HfWTi2O8 (Pmmm)

The starting structure is that of TiO2 (P4_2/mnm), with 1/4 of the Ti replaced by W and 1/4 of the Ti replaced by Hf in one ordered arrangement.

Method
The geometry is from PBEsol (VASP, 520 eV cutoff) under symmetry constraints. Values from the machine-learned potential PET-OMat-S follow a separate relaxation.

Computing times, on virtual CPUs of a shared server
Method | k-points | One run
PBEsol (VASP) | 10×5×5 | 3.3 min on 6 CPUs
PET-OMat-S | n/a | under 1 s on 1 CPU
One run is the wall time to compute the 12-atom cell from scratch, at fixed geometry with those k-points, plus any analysis of its bands, orbitals and charges, which differs between methods.

A machine-learned potential finds that this structure, once disturbed, distorts and gains at least 13 meV per atom. The density of states is a broadened average over interpolated bands, and can be 20% or more from the value at the Fermi level itself. The orbitals' densities at the program's own Fermi level add up to more than the PBEsol density of states. Two such values in three are over 10% too low, and some by half. PBEsol often misses the gap of magnetic compounds like this one. The spins were started parallel, and another order may lie lower.

Structure
data_HfWTi2O8
_symmetry_space_group_name_H-M 'Pmmm'
_symmetry_Int_Tables_number 47
_cell_length_a 3.017
_cell_length_b 6.601
_cell_length_c 6.733
_cell_angle_alpha 90
_cell_angle_beta 90
_cell_angle_gamma 90
loop_
_atom_site_label
_atom_site_fract_x
_atom_site_fract_y
_atom_site_fract_z
O1 0.5 0.2956 0
O2 0 0.5 0.3044
O3 0.5 0.2032 0.5
O4 0 0 0.1959
Ti1 0.5 0 0
Ti2 0 0 0.5
Hf1 0 0.5 0
W1 0.5 0.5 0.5

Properties
Method | Formation energy (eV/atom) | Spin moment per atom (μB) | Volume per atom (Å³) | Density of states within 0.4 eV of E_F (states/eV per atom)
PBEsol | −2.883 | 0.07 | 11.17 | 0.41
PET-OMat-S | n/a | n/a | 11.68 | n/a

It has no band gap in PBEsol, and the states at the Fermi level are mainly Ti d and W d. In Quantum ESPRESSO, PBEsol converged to another spin state.

Stability
At 0 K, PET-OMat-S finds it unstable, with imaginary vibration at the zone centre (down to 352i cm⁻¹).